TaSn3Te4S2Se2 (Pm)

This crystal was built from WSn3S6Se2 (Pm; itself made from SnS2 by substitution) by replacing W by Ta, then replacing 66.7% of the S by Te in an ordered pattern.

The geometry is from r2SCAN+rVV10 (VASP, 450 eV cutoff) under symmetry constraints. Values from rev-vdW-DF2 (VASP) follow a separate relaxation.

Computing times, on virtual CPUs of a shared Intel Xeon server
Method | k-points | One run
r2SCAN+rVV10 (VASP) | 5×9×3 | 3 min on 12 CPUs
rev-vdW-DF2 (VASP) | 5×9×3 | 2.1 min on 6 CPUs
mTASK (VASP) | 5×9×3 | 22 min on 4 CPUs
r2SCAN (VASP) | 5×9×3 | 5.3 min on 4 CPUs
HSE06 (VASP) | 6×10×4 | 2.5 h on 16 CPUs
One run is the wall time to compute the 12-atom cell from scratch, at fixed geometry with those k-points, plus any analysis of its bands, orbitals and charges, which differs between methods. HSE06 (VASP) takes its exact exchange from every second k-point along each axis.

The formation energy's elemental references include the S8 molecule. Optical values are for the mean permittivity over polarisations, from direct transitions, broadened by 0.1 eV or more, and lack excitons, local fields and phonons. They have a k-mesh of their own (8×12×4), which can leave them a few per cent off. Free electrons have Gaussian fillings of 0.2 eV here, and an assumed damping of 0.1 eV. In tests on known metals, the reflectance of orange or red light was typically 5 points off, but up to 30 in coloured ones such as copper and gold. In tests on known crystals, the index and extinction at 193 nm were typically 0.1 off, and at times 0.6.

data_TaSn3Te4S2Se2
_symmetry_space_group_name_H-M 'Pm'
_symmetry_Int_Tables_number 6
_cell_length_a 6.944
_cell_length_b 3.787
_cell_length_c 13.041
_cell_angle_alpha 90
_cell_angle_beta 90.25
_cell_angle_gamma 90
loop_
_atom_site_label
_atom_site_fract_x
_atom_site_fract_y
_atom_site_fract_z
S1 0.6666 0 0.2707
Te1 0.8578 0.5 0.7371
S2 0.0112 0 0.9876
Te2 0.1287 0.5 0.2321
Te3 0.5177 0.5 0.0211
Te4 0.5178 0.5 0.5092
Se1 0.9672 0 0.4806
Se2 0.3475 0 0.7632
Sn1 0.6852 0 0.8771
Sn2 0.3066 0 0.3804
Sn3 0.1807 0.5 0.8828
Ta1 0.813 0.5 0.3581

Property | r2SCAN+rVV10 | rev-vdW-DF2
Formation energy (eV/atom) | −0.393 | −0.330
Volume per atom (Å³) | 28.58 | 28.21
Reflectance at 589 nm (%) | 35.6 | 41.2
Refractive index at 589 nm | 3.25 | 2.76
Extinction coefficient at 193 nm | 2.31 | 2.15

It has no band gap in r2SCAN+rVV10, and the states at the Fermi level are mainly Te p and Ta d. It has none in HSE06 either.

Its r2SCAN+rVV10 energy of mixing from TaSn3S6Se2 and TaSn3Te6Se2 in the Pm structure is +10 meV/atom.